Relaxed structures: HgZnSTe

The amount of Sb in HgZnSTe was varied, by putting it in place of one Te atom (next to 1 Hg and 3 Zn) in cells of 48 and 24 atoms. In each cell the atoms and the lattice relaxed.

HgZnSTe (P2), relaxed in r2SCAN+D3(BJ)-ATM:
{"group": "P2", "cell": {"a": 7.28, "b": 4.22, "c": 9.568, "beta": 91.68}, "sites": [["Hg", "1d", 0.5, 0.1157, 0.5], ["Hg", "2e", 0.1907, 0.1587, 0.185], ["S", "1c", 0.5, 0.9846, 0], ["S", "2e", 0.2407, 0.7264, 0.3548], ["Te", "1a", 0, 0.5464, 0], ["Te", "2e", 0.2376, 0.2572, 0.6821], ["Zn", "1b", 0, 0.6067, 0.5], ["Zn", "2e", 0.3072, 0.7309, 0.8498]]}

Sb substituting for Te (next to 1 Hg and 3 Zn) in HgZnSTe (P2), 8.33% Sb, relaxed in r2SCAN+D3(BJ):
48
Lattice="7.2986 8.459 -0.1293 7.2526 -8.4179 -0.052 -7.1594 0.0235 -9.3953" pbc="T T T"
S 3.697 -4.244 -9.465
Te 0.094 -1.852 -9.46
S 3.742 4.24 -9.509
Te 0.127 6.595 -9.507
Te 0.089 -6.084 -9.444
S -3.56 -0.017 -9.384
Zn 5.117 -1.083 -8.124
Zn -2.136 3.093 -8.051
Zn 5.166 3.168 -8.127
Zn -2.138 -1.092 -8.001
Hg 1.567 -3.506 -7.776
Hg 1.557 0.735 -7.785
Hg 1.529 4.971 -7.762
Hg 1.561 -7.668 -7.676
Te 5.621 1.134 -6.559
Te 5.616 -3.097 -6.543
Te -1.636 -3.103 -6.423
Te -1.639 1.121 -6.443
S 1.85 -1.131 -6.18
S 1.838 3.089 -6.185
S 1.819 7.308 -6.163
S 1.775 -5.354 -6.113
Hg 3.68 -3.794 -4.805
Zn 7.301 -1.62 -4.819
Hg 3.683 0.462 -4.816
Zn 7.326 2.484 -4.783
Zn 0.072 2.58 -4.766
Hg 3.708 4.732 -4.813
Zn 0.109 -1.661 -4.744
Hg 3.692 -7.94 -4.627
S 5.626 7.312 -3.482
S 5.546 -5.332 -3.406
S 5.502 -1.14 -3.437
S 5.507 3.114 -3.439
Te 9.003 -3.109 -3.119
Sb 8.953 1.147 -3.131
Te 1.773 -3.097 -3.031
Te 1.755 1.105 -3.05
Hg 5.92 0.692 -1.864
Hg 6.004 4.92 -1.876
Hg 5.866 -7.742 -1.771
Hg 5.904 -3.52 -1.789
Zn 9.43 -1.016 -1.613
Zn 9.688 3.088 -1.626
Zn 2.235 3.113 -1.476
Zn 2.238 -1.094 -1.442
S 10.884 -0.045 -0.156
Te 7.277 2.315 -0.122

Sb substituting for Te (next to 1 Hg and 3 Zn) in HgZnSTe (P2), 8.33% Sb, relaxed in rVV10:
48
Lattice="7.5135 8.6411 -0.1279 7.4584 -8.5929 -0.0736 -7.3554 0.0072 -9.5654" pbc="T T T"
S 3.877 4.311 -9.698
Te 0.154 6.718 -9.683
Te 0.105 -6.225 -9.639
Te 0.123 -1.911 -9.645
S -3.631 -0.047 -9.587
S -3.637 4.246 -9.591
Zn 5.187 -1.167 -8.297
Zn 5.268 3.183 -8.282
Zn -2.263 -1.193 -8.163
Zn -2.281 3.057 -8.22
Hg 1.513 -3.642 -7.893
Hg 1.489 0.695 -7.897
Hg 1.508 4.994 -7.923
Hg 1.48 -7.885 -7.811
Te 5.792 -3.188 -6.712
Te 5.796 1.137 -6.7
Te -1.665 -3.194 -6.561
Te -1.678 1.112 -6.578
S 1.908 -1.164 -6.262
S 1.886 3.14 -6.266
S 1.829 -5.488 -6.193
S 1.876 7.448 -6.246
Zn 7.504 -1.578 -4.953
Hg 3.8 -3.638 -4.904
Hg 3.79 0.677 -4.908
Zn 0.075 2.719 -4.854
Hg 3.834 5.012 -4.902
Zn 0.147 -1.619 -4.797
Zn 7.563 2.622 -4.848
Hg 3.784 -7.936 -4.74
S 5.686 -1.173 -3.551
S 5.809 7.463 -3.578
S 5.723 -5.447 -3.513
S 5.688 3.174 -3.525
Te 9.273 -3.192 -3.186
Sb 9.194 1.145 -3.168
Te 1.819 -3.197 -3.079
Te 1.802 1.106 -3.087
Hg 6.158 -3.613 -1.866
Hg 6.077 0.657 -1.883
Hg 6.214 4.997 -1.906
Hg 6.089 -7.939 -1.834
Zn 9.799 -1.102 -1.652
Zn 10.133 3.033 -1.648
Zn 2.399 -1.201 -1.473
Zn 2.408 3.118 -1.511
S 11.212 -0.031 -0.191
Te 7.473 2.347 -0.135

Sb substituting for Te (next to 1 Hg and 3 Zn) in HgZnSTe (P2), 8.33% Sb, relaxed in r2SCAN+D3(BJ)-ATM:
48
Lattice="7.3321 8.4895 -0.1446 7.2682 -8.4329 -0.0471 -7.1769 0.0273 -9.407" pbc="T T T"
S 3.699 -4.248 -9.47
Te 0.092 -1.853 -9.474
S 3.758 4.262 -9.524
Te 0.134 6.615 -9.531
Te 0.082 -6.097 -9.45
S -3.583 -0.016 -9.38
Zn 5.129 -1.076 -8.143
Zn -2.145 3.098 -8.067
Zn 5.184 3.186 -8.146
Zn -2.15 -1.098 -8.013
Hg 1.567 -3.506 -7.784
Hg 1.563 0.744 -7.799
Hg 1.545 4.998 -7.776
Hg 1.568 -7.682 -7.682
Te 5.63 -3.091 -6.558
Te 5.643 1.15 -6.576
Te -1.641 1.127 -6.455
Te -1.645 -3.104 -6.428
S 1.85 -1.121 -6.187
S 1.843 3.109 -6.199
S 1.824 7.337 -6.181
S 1.773 -5.357 -6.121
Hg 3.691 -3.778 -4.816
Zn 7.322 -1.613 -4.836
Hg 3.7 0.493 -4.831
Zn 7.364 2.504 -4.801
Zn 0.079 2.596 -4.782
Hg 3.73 4.774 -4.829
Zn 0.112 -1.655 -4.749
Hg 3.704 -7.924 -4.633
S 5.526 -1.126 -3.451
S 5.541 3.139 -3.463
S 5.658 7.348 -3.507
S 5.567 -5.33 -3.418
Te 9.036 -3.102 -3.125
Te 1.77 1.115 -3.057
Sb 8.998 1.165 -3.145
Te 1.784 -3.097 -3.033
Hg 5.987 0.697 -1.891
Hg 6.054 4.934 -1.899
Hg 5.909 -7.765 -1.777
Hg 5.943 -3.53 -1.799
Zn 9.462 -1.004 -1.62
Zn 9.725 3.103 -1.628
Zn 2.245 3.123 -1.48
Zn 2.247 -1.094 -1.44
S 10.909 -0.037 -0.154
Te 7.293 2.324 -0.122

Sb substituting for Te (next to 1 Hg and 3 Zn) in HgZnSTe (P2), 16.7% Sb, relaxed in r2SCAN+D3(BJ):
24
Lattice="-0.0701 -8.4187 0.0881 7.3612 4.2714 -0.1218 -0.1355 -4.3095 9.5055" pbc="T T T"
Te 7.333 2.356 -0.093
Te 7.28 -1.847 -0.037
S 3.6 -0.015 0.038
S 3.537 -4.264 0.051
Zn 4.979 -5.345 1.406
Zn 5.05 -1.088 1.394
Hg 1.446 -7.701 1.821
Hg 1.464 -3.506 1.784
Te 5.58 1.103 2.925
Te 5.526 -3.122 2.954
S 1.692 -1.194 3.337
S 1.648 -5.42 3.384
Zn 7.224 -5.86 4.707
Hg 3.579 -3.718 4.703
Zn -0.095 -6.035 4.828
Hg 3.57 -7.866 4.851
S 5.448 -1.163 6.048
S 5.425 -5.376 6.087
Sb 1.529 -7.386 6.502
Te 1.62 -3.197 6.457
Hg 5.905 -3.561 7.634
Hg 5.851 -7.805 7.732
Zn 2.239 -5.454 8.044
Zn 1.998 -9.543 8.061

Sb substituting for Te (next to 1 Hg and 3 Zn) in HgZnSTe (P2), 16.7% Sb, relaxed in rVV10:
24
Lattice="-0.0804 -8.5883 0.0679 7.5667 4.3644 -0.1227 -0.1559 -4.3717 9.6878" pbc="T T T"
Te 7.49 -1.881 -0.064
Te 7.533 2.403 -0.105
S 3.653 -4.33 0.007
S 3.73 -0.007 0.013
Zn 5.038 -5.49 1.396
Zn 5.135 -1.131 1.419
Hg 1.338 -7.925 1.84
Hg 1.355 -3.642 1.826
Te 5.678 -3.18 2.983
Te 5.726 1.139 2.971
S 1.73 -1.215 3.434
S 1.684 -5.531 3.473
Hg 3.662 -3.589 4.772
Zn -0.146 -10.257 4.915
Hg 3.635 -7.86 4.911
Zn -0.1 -6.05 4.924
S 5.602 -1.168 6.134
S 5.581 -5.465 6.166
Sb 1.546 -7.523 6.635
Te 1.658 -3.257 6.591
Hg 6.044 -3.637 7.792
Hg 6.018 -7.958 7.853
Zn 2.149 -9.777 8.189
Zn 2.456 -5.662 8.213

Sb substituting for Te (next to 1 Hg and 3 Zn) in HgZnSTe (P2), 16.7% Sb, relaxed in r2SCAN+D3(BJ)-ATM:
24
Lattice="-0.093 -8.4354 0.112 7.4134 4.2996 -0.1398 -0.1552 -4.3449 9.544" pbc="T T T"
Te 7.358 2.373 -0.098
Te 7.297 -1.84 -0.032
S 3.51 -4.27 0.083
S 3.585 -0.018 0.062
Zn 4.976 -5.352 1.416
Zn 5.06 -1.089 1.395
Hg 1.484 -3.498 1.808
Hg 1.459 -7.699 1.86
Te 5.601 1.11 2.919
Te 5.54 -3.125 2.96
S 1.676 -1.209 3.346
S 1.624 -5.439 3.407
Zn 7.241 -5.872 4.714
Hg 3.6 -3.693 4.727
Zn -0.111 -6.062 4.85
Hg 3.58 -7.858 4.889
S 5.485 -1.16 6.047
S 5.448 -5.381 6.097
Sb 1.524 -7.417 6.533
Te 1.625 -3.218 6.48
Hg 5.978 -3.59 7.644
Hg 5.906 -7.84 7.752
Zn 1.958 -9.581 8.121
Zn 2.208 -5.486 8.097
